Relaxed structures: YAlO3

The amount of In in YAlO3 was varied, by putting it in place of one Al atom in cells of 40 and 20 atoms. In each cell the atoms and the lattice relaxed.

In substituting for Al in YAlO3 (Pnma), 12.5% In, relaxed in HSE06:
{"group": "P-1", "cell": {"a": 7.516, "b": 7.517, "c": 9.079, "alpha": 113.53, "beta": 113.2, "gamma": 92.29}, "sites": [["Al", "1c", 0, 0.5, 0], ["Al", "1d", 0.5, 0, 0], ["Al", "1e", 0.5, 0.5, 0], ["Al", "2i", 0.2476, 0.7501, 0.5007], ["Al", "2i", 0.2504, 0.2491, 0.5022], ["In", "1a", 0, 0, 0], ["O", "2i", 0.0251, 0.7063, 0.9453], ["O", "2i", 0.0252, 0.2317, 0.5521], ["O", "2i", 0.0991, 0.061, 0.2687], ["O", "2i", 0.1821, 0.4761, 0.4546], ["O", "2i", 0.1849, 0.6604, 0.2528], ["O", "2i", 0.2303, 0.4266, 0.9572], ["O", "2i", 0.2994, 0.0834, 0.0611], ["O", "2i", 0.3082, 0.843, 0.7485], ["O", "2i", 0.3219, 0.0239, 0.5528], ["O", "2i", 0.4048, 0.4273, 0.7496], ["O", "2i", 0.4719, 0.7707, 0.0456], ["O", "2i", 0.4781, 0.2746, 0.4563], ["Y", "2i", 0.1483, 0.5835, 0.7472], ["Y", "2i", 0.1677, 0.1077, 0.7496], ["Y", "2i", 0.3453, 0.4082, 0.2566], ["Y", "2i", 0.3581, 0.9101, 0.2542]]}

In substituting for Al in YAlO3 (Pnma), 12.5% In, relaxed in PBEsol:
{"group": "P-1", "cell": {"a": 7.513, "b": 7.515, "c": 9.077, "alpha": 113.46, "beta": 113.18, "gamma": 92.38}, "sites": [["Al", "1c", 0, 0.5, 0], ["Al", "1d", 0.5, 0, 0], ["Al", "1e", 0.5, 0.5, 0], ["Al", "2i", 0.2477, 0.7502, 0.5007], ["Al", "2i", 0.2507, 0.2493, 0.5023], ["In", "1a", 0, 0, 0], ["O", "2i", 0.0249, 0.7058, 0.9438], ["O", "2i", 0.0254, 0.2316, 0.5526], ["O", "2i", 0.0984, 0.0592, 0.2688], ["O", "2i", 0.1813, 0.4756, 0.4539], ["O", "2i", 0.1854, 0.6611, 0.2526], ["O", "2i", 0.2297, 0.426, 0.9566], ["O", "2i", 0.3004, 0.085, 0.0628], ["O", "2i", 0.3074, 0.8427, 0.7487], ["O", "2i", 0.3227, 0.0245, 0.5534], ["O", "2i", 0.4056, 0.428, 0.7498], ["O", "2i", 0.4716, 0.771, 0.046], ["O", "2i", 0.478, 0.2747, 0.4556], ["Y", "2i", 0.1485, 0.5831, 0.7471], ["Y", "2i", 0.1684, 0.108, 0.7498], ["Y", "2i", 0.3443, 0.4083, 0.2566], ["Y", "2i", 0.3579, 0.9109, 0.2539]]}

In substituting for Al in YAlO3 (Pnma), 12.5% In, relaxed in r2SCAN:
{"group": "P-1", "cell": {"a": 7.527, "b": 7.527, "c": 9.1, "alpha": 113.54, "beta": 113.26, "gamma": 92.17}, "sites": [["Al", "1c", 0, 0.5, 0], ["Al", "1d", 0.5, 0, 0], ["Al", "1e", 0.5, 0.5, 0], ["Al", "2i", 0.2477, 0.7502, 0.5007], ["Al", "2i", 0.2507, 0.2492, 0.5024], ["In", "1a", 0, 0, 0], ["O", "2i", 0.0248, 0.232, 0.5513], ["O", "2i", 0.0249, 0.7065, 0.9458], ["O", "2i", 0.0994, 0.0624, 0.2689], ["O", "2i", 0.1833, 0.4765, 0.4554], ["O", "2i", 0.1834, 0.6603, 0.2527], ["O", "2i", 0.2306, 0.4276, 0.9579], ["O", "2i", 0.2991, 0.0827, 0.0602], ["O", "2i", 0.3095, 0.8433, 0.7485], ["O", "2i", 0.3209, 0.0237, 0.5522], ["O", "2i", 0.4049, 0.4262, 0.7497], ["O", "2i", 0.4719, 0.7703, 0.0447], ["O", "2i", 0.4786, 0.2739, 0.4569], ["Y", "2i", 0.148, 0.5845, 0.7471], ["Y", "2i", 0.1666, 0.1081, 0.7497], ["Y", "2i", 0.3459, 0.4075, 0.2565], ["Y", "2i", 0.3584, 0.909, 0.254]]}

In substituting for Al in YAlO3 (Pnma), 12.5% In, relaxed in r2SCAN+rVV10:
{"group": "P-1", "cell": {"a": 7.509, "b": 7.51, "c": 9.081, "alpha": 113.54, "beta": 113.28, "gamma": 92.14}, "sites": [["Al", "1c", 0, 0.5, 0], ["Al", "1d", 0.5, 0, 0], ["Al", "1e", 0.5, 0.5, 0], ["Al", "2i", 0.2478, 0.7503, 0.5008], ["Al", "2i", 0.2508, 0.2491, 0.5025], ["In", "1a", 0, 0, 0], ["O", "2i", 0.0245, 0.2318, 0.551], ["O", "2i", 0.0251, 0.7067, 0.9459], ["O", "2i", 0.0993, 0.0626, 0.2688], ["O", "2i", 0.1828, 0.6603, 0.2526], ["O", "2i", 0.1835, 0.4764, 0.4556], ["O", "2i", 0.2305, 0.4277, 0.9582], ["O", "2i", 0.299, 0.0828, 0.0601], ["O", "2i", 0.31, 0.8433, 0.7486], ["O", "2i", 0.3208, 0.0237, 0.5519], ["O", "2i", 0.405, 0.4257, 0.7498], ["O", "2i", 0.4717, 0.7701, 0.0444], ["O", "2i", 0.4787, 0.2738, 0.4569], ["Y", "2i", 0.1478, 0.5847, 0.747], ["Y", "2i", 0.1663, 0.1082, 0.7498], ["Y", "2i", 0.346, 0.4073, 0.2564], ["Y", "2i", 0.3583, 0.9086, 0.2538]]}

In substituting for Al in YAlO3 (Pnma), 25% In, relaxed in HSE06:
20
Lattice="-0.0043 0.01 5.2355 5.4858 -0.0254 -0.0044 -0.0352 7.5641 0.0143" pbc="T T T"
In 0 0 0
Al -0.018 3.782 0.007
Y 3.063 1.94 0.097
O 0.173 5.53 0.55
O 1.762 0.421 1.088
O 1.616 3.381 1.079
O 4.348 3.389 1.561
O 4.34 0.425 1.712
O 2.903 5.623 2.086
Y 0.35 1.954 2.542
Al 2.741 -0.008 2.616
Al 2.723 3.774 2.623
Y 5.096 5.594 2.704
O 2.543 1.926 3.16
O 1.106 7.123 3.533
O 1.098 4.16 3.684
O 3.83 4.167 4.166
O 3.684 7.128 4.157
O 5.273 2.018 4.696
Y 2.383 5.608 5.148

In substituting for Al in YAlO3 (Pnma), 25% In, relaxed in PBEsol:
20
Lattice="-0.0043 0.0087 5.2278 5.4897 -0.0213 -0.0044 -0.0295 7.5622 0.0124" pbc="T T T"
In 0 0 0
Al -0.015 3.781 0.006
Y 3.073 1.94 0.098
O 0.181 5.529 0.561
O 1.768 0.428 1.081
O 1.622 3.377 1.072
O 4.356 3.388 1.562
O 4.346 0.437 1.717
O 2.91 5.628 2.076
Y 0.358 1.952 2.532
Al 2.743 -0.006 2.612
Al 2.728 3.775 2.618
Y 5.098 5.598 2.704
O 2.546 1.922 3.16
O 1.11 7.113 3.519
O 1.1 4.162 3.674
O 3.834 4.172 4.164
O 3.688 7.121 4.155
O 5.274 2.021 4.675
Y 2.383 5.609 5.138

In substituting for Al in YAlO3 (Pnma), 25% In, relaxed in r2SCAN:
20
Lattice="-0.0047 0.0084 5.2474 5.4932 -0.022 -0.0049 -0.0304 7.5748 0.012" pbc="T T T"
In 0 0 0
Al -0.015 3.787 0.006
Y 3.065 1.942 0.092
O 0.17 5.537 0.544
O 1.766 0.414 1.09
O 1.618 3.391 1.082
O 4.353 3.4 1.561
O 4.345 0.42 1.718
O 2.903 5.634 2.097
Y 0.348 1.954 2.548
Al 2.744 -0.007 2.621
Al 2.729 3.781 2.627
Y 5.11 5.607 2.706
O 2.555 1.928 3.157
O 1.113 7.142 3.537
O 1.105 4.162 3.693
O 3.84 4.17 4.173
O 3.692 7.147 4.165
O 5.288 2.024 4.71
Y 2.393 5.619 5.163

In substituting for Al in YAlO3 (Pnma), 25% In, relaxed in r2SCAN+rVV10:
20
Lattice="-0.0048 0.0074 5.2361 5.481 -0.0198 -0.005 -0.0275 7.5544 0.0106" pbc="T T T"
In 0 0 0
Al -0.014 3.777 0.005
Y 3.059 1.937 0.089
O 0.17 5.524 0.542
O 1.764 0.411 1.084
O 1.614 3.384 1.077
O 4.343 3.393 1.558
O 4.337 0.417 1.716
O 2.896 5.621 2.095
Y 0.347 1.947 2.542
Al 2.738 -0.006 2.616
Al 2.724 3.771 2.621
Y 5.101 5.595 2.7
O 2.553 1.921 3.146
O 1.112 7.125 3.526
O 1.106 4.149 3.684
O 3.834 4.158 4.165
O 3.685 7.132 4.158
O 5.279 2.018 4.7
Y 2.39 5.605 5.153
